Relaxed structures: Na2CaGeBr6

In Na2CaGeBr6, one Br atom in 18 (site 1 of 2) was replaced by Se or Te. All runs used one cell of 30 atoms, in which the atoms and the lattice relaxed.

Na2CaGeBr6 (R3), relaxed in HSE06:
{"group": "R3", "cell": {"a": 7.353, "c": 19.711}, "sites": [["Br", "9b", 0.0111, 0.3696, 0.5639], ["Br", "9b", 0.0169, 0.7069, 0.3951], ["Ca", "3a", 0, 0, 0.8031], ["Ge", "3a", 0, 0, 0.3051], ["Na", "3a", 0, 0, 0], ["Na", "3a", 0, 0, 0.5016]]}

Na2CaGeBr6 (R3), relaxed in PBEsol:
{"group": "R3", "cell": {"a": 7.278, "c": 19.382}, "sites": [["Br", "9b", 0.0109, 0.3707, 0.5637], ["Br", "9b", 0.0178, 0.7073, 0.3951], ["Ca", "3a", 0, 0, 0.8031], ["Ge", "3a", 0, 0, 0.305], ["Na", "3a", 0, 0, 0.0003], ["Na", "3a", 0, 0, 0.502]]}

Na2CaGeBr6 (R3), relaxed in r2SCAN:
{"group": "R3", "cell": {"a": 7.299, "c": 19.667}, "sites": [["Br", "9b", 0.0106, 0.3661, 0.5642], ["Br", "9b", 0.0139, 0.7026, 0.3956], ["Ca", "3a", 0, 0, 0.8035], ["Ge", "3a", 0, 0, 0.3052], ["Na", "3a", 0, 0, 0.4998], ["Na", "3a", 0, 0, 0.9988]]}

Na2CaGeBr6 (R3), relaxed in r2SCAN+D3(BJ):
{"group": "R3", "cell": {"a": 7.236, "c": 19.542}, "sites": [["Br", "9b", 0.0101, 0.363, 0.5645], ["Br", "9b", 0.011, 0.6992, 0.396], ["Ca", "3a", 0, 0, 0.8037], ["Ge", "3a", 0, 0, 0.3052], ["Na", "3a", 0, 0, 0.4989], ["Na", "3a", 0, 0, 0.998]]}

Na2CaGeBr6 (R3), relaxed in revPBE0:
{"group": "R3", "cell": {"a": 7.45, "c": 19.949}, "sites": [["Br", "9b", 0.0106, 0.3726, 0.5637], ["Br", "9b", 0.0207, 0.7105, 0.3947], ["Ca", "3a", 0, 0, 0.8033], ["Ge", "3a", 0, 0, 0.3054], ["Na", "3a", 0, 0, 0.0007], ["Na", "3a", 0, 0, 0.5026]]}

Se substituting for Br (site 1 of 2) in Na2CaGeBr6 (R3), 1 in 18, spin-polarized, relaxed in HSE06:
30
Lattice="3.6825 6.3467 -0.0203 3.668 -6.3383 -0.0125 0.0879 0.0121 -19.6654" pbc="T T T"
Br 4.921 -3.984 -18.464
Br 1.498 -2.209 -18.456
Br 4.74 -0.14 -18.451
Ca 3.725 2.121 -16.996
Na 3.732 -2.108 -16.384
Br 2.457 0.236 -15.116
Br 6.013 1.976 -15.128
Br 2.737 4.168 -15.126
Ge 3.727 -6.321 -13.672
Na 3.73 2.125 -13.098
Br 4.748 -4.374 -11.864
Br 1.267 -1.856 -11.851
Br 5.199 -0.107 -11.904
Ca 3.741 -2.093 -10.422
Na 3.743 6.289 -9.79
Br 2.876 0.062 -8.557
Br 2.407 3.962 -8.565
Se 2.557 -4.026 -8.47
Ge 4.193 2.144 -7.406
Na 3.741 -2.153 -6.467
Br 4.841 0.37 -5.466
Br 4.648 4.084 -5.457
Br 1.418 1.986 -5.266
Ca 7.322 0.06 -3.931
Na 3.565 2.159 -3.323
Br 5.986 -1.828 -2.105
Br 2.561 -4.284 -2.019
Br 2.231 -0.174 -2.029
Ge 3.598 -2.12 -0.59
Na 7.28 0 -0.046

Se substituting for Br (site 1 of 2) in Na2CaGeBr6 (R3), 1 in 18, spin-polarized, relaxed in PBEsol:
30
Lattice="3.6202 6.2904 -0.0026 3.6354 -6.2992 -0.0057 0.0224 -0.0048 -19.3011" pbc="T T T"
Br 4.823 -3.958 -18.126
Br 1.428 -2.21 -18.116
Br 4.629 -0.151 -18.111
Ca 3.622 2.087 -16.662
Na 3.631 -2.107 -16.055
Br 2.365 0.22 -14.837
Br 5.872 1.929 -14.837
Br 2.64 4.113 -14.836
Ge 7.251 -0.012 -13.399
Na 3.624 2.085 -12.835
Br 5.062 -0.137 -11.66
Br 4.631 -4.366 -11.631
Br 1.179 -1.846 -11.631
Ca 3.616 -2.113 -10.21
Na 3.615 6.245 -9.556
Br 2.758 -0.005 -8.364
Br 2.288 3.913 -8.404
Se 2.45 -3.993 -8.305
Ge 4.003 2.101 -7.198
Na 3.673 -2.149 -6.341
Br 4.79 0.325 -5.307
Br 1.493 1.943 -5.269
Br 4.572 4.042 -5.3
Ca 3.643 -6.238 -3.861
Na 3.56 2.132 -3.208
Br 5.924 -1.817 -2.068
Br 2.612 -4.251 -2.016
Br 2.222 -0.175 -2.011
Ge 3.599 -2.099 -0.563
Na 7.221 -0.009 -0.035

Se substituting for Br (site 1 of 2) in Na2CaGeBr6 (R3), 1 in 18, spin-polarized, relaxed in r2SCAN:
30
Lattice="3.6513 6.3048 -0.0161 3.6421 -6.2995 -0.0106 0.0711 0.0084 -19.6188" pbc="T T T"
Br 4.869 -3.985 -18.409
Br 1.453 -2.18 -18.401
Br 4.719 -0.131 -18.398
Ca 3.685 2.105 -16.943
Na 3.688 -2.097 -16.377
Br 2.432 0.209 -15.077
Br 5.966 1.979 -15.083
Br 2.674 4.143 -15.08
Ge 7.337 0.015 -13.652
Na 3.686 2.105 -13.087
Br 5.122 -0.095 -11.861
Br 4.727 -4.344 -11.818
Br 1.238 -1.874 -11.822
Ca 3.695 -2.086 -10.382
Na 3.704 6.247 -9.797
Se 2.512 -4.025 -8.46
Br 2.796 0.04 -8.518
Br 2.375 3.967 -8.527
Ge 4.137 2.123 -7.375
Na 3.705 -2.135 -6.483
Br 4.798 0.331 -5.421
Br 4.635 4.064 -5.414
Br 1.401 1.991 -5.265
Ca 7.271 0.055 -3.912
Na 3.553 2.14 -3.335
Br 5.957 -1.844 -2.084
Br 2.538 -4.254 -2.011
Br 2.236 -0.154 -2.024
Ge 3.584 -2.105 -0.585
Na 7.236 0 -0.064

Se substituting for Br (site 1 of 2) in Na2CaGeBr6 (R3), 1 in 18, spin-polarized, relaxed in r2SCAN+D3(BJ):
30
Lattice="3.6178 6.2518 -0.0137 3.6101 -6.2474 -0.0082 0.0584 0.0085 -19.4761" pbc="T T T"
Br 4.806 -3.972 -18.269
Br 1.414 -2.142 -18.26
Br 4.689 -0.128 -18.259
Ca 3.642 2.088 -16.813
Na 3.644 -2.08 -16.27
Br 2.412 0.186 -14.959
Br 5.914 1.979 -14.966
Br 2.617 4.109 -14.96
Ge 7.262 0.011 -13.543
Na 3.647 2.085 -13.002
Br 5.057 -0.076 -11.758
Br 4.701 -4.306 -11.719
Br 1.208 -1.877 -11.732
Ca 3.65 -2.071 -10.299
Na 3.667 6.2 -9.731
Br 2.359 3.952 -8.453
Se 2.48 -4.005 -8.4
Br 2.736 0.038 -8.445
Ge 4.072 2.109 -7.312
Na 3.664 -2.113 -6.45
Br 4.745 0.306 -5.369
Br 4.609 4.032 -5.364
Br 1.393 1.985 -5.246
Ca 7.205 0.056 -3.883
Na 3.528 2.118 -3.32
Br 5.911 -1.848 -2.066
Br 2.501 -4.217 -1.999
Br 2.23 -0.136 -2.01
Ge 3.558 -2.086 -0.576
Na 7.175 -0.001 -0.08

Se substituting for Br (site 1 of 2) in Na2CaGeBr6 (R3), 1 in 18, spin-polarized, relaxed in revPBE0:
30
Lattice="3.7397 6.4273 -0.0267 3.7194 -6.4156 -0.0167 0.1166 0.0155 -19.9417" pbc="T T T"
Na 7.483 0.014 -19.967
Br 5.03 -4.02 -18.727
Br 1.556 -2.263 -18.725
Br 4.803 -0.134 -18.709
Ca 3.799 2.144 -17.241
Na 3.823 -2.132 -16.61
Br 6.129 1.976 -15.351
Br 2.84 4.23 -15.354
Br 2.5 0.26 -15.331
Ge 3.807 -6.381 -13.881
Na 3.812 2.167 -13.272
Br 4.815 -4.418 -12.057
Br 5.311 -0.121 -12.098
Br 1.336 -1.858 -12.014
Ca 3.836 -2.108 -10.585
Na 3.813 6.353 -9.947
Br 2.979 0.086 -8.695
Br 2.447 4.001 -8.708
Se 2.622 -4.066 -8.589
Ge 4.316 2.154 -7.539
Na 3.806 -2.186 -6.549
Br 4.922 0.41 -5.574
Br 4.701 4.145 -5.557
Br 1.401 2.001 -5.286
Ca 7.422 0.053 -3.979
Na 3.598 2.206 -3.372
Br 6.049 -1.82 -2.145
Br 2.597 -4.328 -2.032
Br 2.249 -0.209 -2.046
Ge 3.614 -2.154 -0.604

Te substituting for Br (site 1 of 2) in Na2CaGeBr6 (R3), 1 in 18, spin-polarized, relaxed in HSE06:
30
Lattice="3.7336 6.4252 -0.0238 3.6568 -6.3809 -0.0477 0.1913 -0.0367 -19.8148" pbc="T T T"
Na 7.522 0.012 -19.843
Br 5.045 -4.021 -18.641
Br 1.632 -2.262 -18.583
Br 4.877 -0.158 -18.605
Ca 3.891 2.128 -17.181
Na 3.89 -2.13 -16.54
Br 2.612 0.244 -15.292
Br 6.226 1.958 -15.314
Br 2.94 4.187 -15.303
Ge 0.216 0.017 -13.839
Na 3.882 2.135 -13.285
Br 4.885 -4.438 -12.083
Br 5.39 -0.096 -12.112
Br 1.469 -1.993 -12.037
Ca 3.954 -2.084 -10.596
Na 0.284 -0.25 -10.02
Br 6.132 -2.278 -8.737
Br 2.881 -0.076 -8.747
Te 6.188 2.163 -8.649
Ge 3.821 2.155 -7.165
Na 3.664 -1.948 -6.552
Br 4.869 -4.317 -5.391
Br 4.7 4.173 -5.38
Br 4.833 0.322 -5.289
Ca 7.343 0.075 -3.906
Na 3.556 2.202 -3.324
Br 6.034 -1.838 -2.062
Br 2.564 -4.294 -1.983
Br 2.224 -0.119 -2.005
Ge 3.621 -2.136 -0.607

Te substituting for Br (site 1 of 2) in Na2CaGeBr6 (R3), 1 in 18, spin-polarized, relaxed in PBEsol:
30
Lattice="3.6846 6.376 -0.0106 3.614 -6.3353 -0.0809 0.2473 -0.1098 -19.4009" pbc="T T T"
Na 7.478 -0.032 -19.449
Br 5.023 -4.034 -18.277
Br 1.644 -2.313 -18.221
Br 4.844 -0.225 -18.25
Ca 3.892 2.043 -16.816
Na 3.867 -2.19 -16.17
Br 2.625 0.177 -14.988
Br 6.174 1.861 -15.018
Br 2.956 4.089 -14.974
Ge 0.263 -0.097 -13.524
Na 3.894 2.034 -12.986
Br 4.865 -4.465 -11.864
Br 5.379 -0.198 -11.875
Br 1.509 -2.028 -11.804
Ca 3.966 -2.175 -10.357
Na 0.345 -0.248 -9.8
Br 2.972 -0.054 -8.648
Br 2.536 4.074 -8.482
Te 2.623 -4.271 -8.297
Ge 3.845 2.108 -7.047
Na 3.564 -1.893 -6.444
Br 4.702 -4.412 -5.597
Br 4.602 4.116 -5.217
Br 4.682 0.293 -5.099
Ca 7.223 0.066 -3.872
Na 3.529 2.205 -3.197
Br 2.567 -4.251 -2.013
Br 5.94 -1.816 -2.043
Br 2.171 -0.081 -1.985
Ge 3.571 -2.088 -0.6

Te substituting for Br (site 1 of 2) in Na2CaGeBr6 (R3), 1 in 18, spin-polarized, relaxed in r2SCAN:
30
Lattice="3.704 6.384 -0.023 3.6276 -6.3398 -0.0544 0.2061 -0.0481 -19.7629" pbc="T T T"
Na 7.475 0.005 -19.819
Br 5.007 -4.031 -18.586
Br 4.875 -0.162 -18.552
Br 1.607 -2.24 -18.527
Ca 3.873 2.103 -17.131
Na 3.864 -2.131 -16.53
Br 2.61 0.208 -15.251
Br 6.198 1.949 -15.274
Br 2.907 4.154 -15.256
Ge 0.227 -0.002 -13.804
Na 3.864 2.104 -13.27
Br 5.338 -0.098 -12.076
Br 4.885 -4.411 -12.047
Br 1.469 -2.025 -12.001
Ca 3.938 -2.088 -10.555
Na 0.292 -0.247 -10.042
Br 2.85 -0.06 -8.739
Te 6.193 2.125 -8.594
Br 2.486 4.107 -8.641
Ge 3.822 2.142 -7.147
Na 3.64 -1.929 -6.585
Br 4.802 -4.28 -5.395
Br 4.773 0.286 -5.252
Br 4.693 4.154 -5.345
Ca 7.281 0.072 -3.895
Na 3.522 2.192 -3.352
Br 5.989 -1.849 -2.054
Br 2.516 -4.263 -1.986
Br 2.218 -0.091 -1.993
Ge 3.588 -2.121 -0.611

Te substituting for Br (site 1 of 2) in Na2CaGeBr6 (R3), 1 in 18, spin-polarized, relaxed in r2SCAN+D3(BJ):
30
Lattice="3.6685 6.3288 -0.0214 3.5952 -6.2865 -0.0553 0.2038 -0.052 -19.6225" pbc="T T T"
Br 4.951 -4.021 -18.446
Br 1.578 -2.207 -18.394
Br 4.852 -0.169 -18.418
Ca 3.839 2.078 -17.007
Na 3.821 -2.125 -16.422
Br 6.144 1.943 -15.162
Br 2.591 0.178 -15.142
Br 2.855 4.117 -15.141
Ge 0.223 -0.021 -13.701
Na 3.822 2.075 -13.19
Br 5.271 -0.091 -11.986
Br 1.44 -2.031 -11.916
Br 1.263 1.913 -11.897
Ca 3.896 -2.079 -10.471
Na 0.28 -0.242 -9.986
Br 2.801 -0.045 -8.677
Br 6.059 -2.19 -8.61
Te 6.143 2.091 -8.53
Ge 3.778 2.122 -7.086
Na 3.613 -1.914 -6.57
Br 4.759 -4.229 -5.362
Br 4.679 4.123 -5.301
Br 4.722 0.258 -5.208
Ca 7.22 0.068 -3.866
Na 3.502 2.175 -3.342
Br 2.477 -4.227 -1.977
Br 5.951 -1.854 -2.034
Br 2.218 -0.065 -1.973
Ge 3.561 -2.096 -0.606
Na 7.205 0.056 -0.074

Te substituting for Br (site 1 of 2) in Na2CaGeBr6 (R3), 1 in 18, spin-polarized, relaxed in revPBE0:
30
Lattice="3.7918 6.5107 -0.0245 3.7082 -6.4625 -0.0426 0.1795 -0.0275 -20.0984" pbc="T T T"
Na 7.612 0.014 -20.099
Br 5.122 -4.048 -18.915
Br 1.665 -2.308 -18.852
Br 4.917 -0.126 -18.854
Ca 3.928 2.172 -17.427
Na 3.963 -2.128 -16.777
Br 2.619 0.287 -15.504
Br 6.325 1.977 -15.52
Br 3.009 4.251 -15.537
Ge 0.208 0.074 -14.047
Na 3.929 2.192 -13.458
Br 4.914 -4.486 -12.268
Br 5.46 -0.098 -12.286
Br 1.499 -2.003 -12.186
Ca 3.997 -2.085 -10.751
Na 0.272 -0.273 -10.152
Br 2.92 -0.094 -8.851
Te 6.236 2.202 -8.791
Br 2.491 4.109 -8.846
Ge 3.886 2.18 -7.283
Na 3.726 -1.978 -6.604
Br 4.749 4.232 -5.481
Br 4.941 -4.383 -5.414
Br 4.933 0.355 -5.381
Ca 7.454 0.07 -3.958
Na 3.593 2.235 -3.37
Br 6.108 -1.835 -2.095
Br 2.626 -4.326 -1.992
Br 2.243 -0.163 -2.038
Ge 3.653 -2.183 -0.62
